Cubic Co7Ru from first principles

This crystal was derived from Fe (Im-3m) by replacing 12.5% of the Fe by Ru in an ordered pattern, then replacing Fe by Co.

We optimised the atoms and lattice with plane-wave PBEsol in GPAW, keeping the symmetry. For comparison we relaxed it with the machine-learned potential SevenNet-l3i5 and LDA (VASP).

Computing times, on virtual CPUs of a shared server
Method | k-points | One run
PBEsol (GPAW) | 9×9×9 | 68 s on 8 CPUs
LDA (VASP) | 9×9×9 | not given
SevenNet-l3i5 | n/a | 1 s on 1 CPU
One run is the wall time to compute the 8-atom cell from scratch, at fixed geometry with those k-points, plus any analysis of its bands, orbitals and charges, which differs between methods.

A machine-learned potential finds that this structure, once disturbed, distorts and gains at least 112 meV per atom. The density of states is a broadened average over interpolated bands, and can be 20% or more from the value at the Fermi level itself. The spins were started parallel, and another order may lie lower.

Cubic, Im-3m (No. 229), with a = 5.638 Å
Ru 2a (0, 0, 0)
Co 8c (1/4, 1/4, 1/4), 6b (0, 0, 1/2)

Property | Method and value
Formation energy (eV/atom) | PBEsol gives 0.204, SevenNet-l3i5 gives 0.151, LDA gives 0.250
Spin moment per atom (μB) | PBEsol gives 1.69, LDA gives 1.51
Volume per atom (Å³) | PBEsol gives 11.20, SevenNet-l3i5 gives 11.11, LDA gives 10.68
Density of states at E_F (states/eV per atom) | PBEsol gives 1.47, LDA gives 1.78

It has no band gap in PBEsol, and the states at the Fermi level are mainly Co d.

At 0 K, SevenNet-l3i5 finds it unstable against strain. In PBEsol it is unstable against its elements.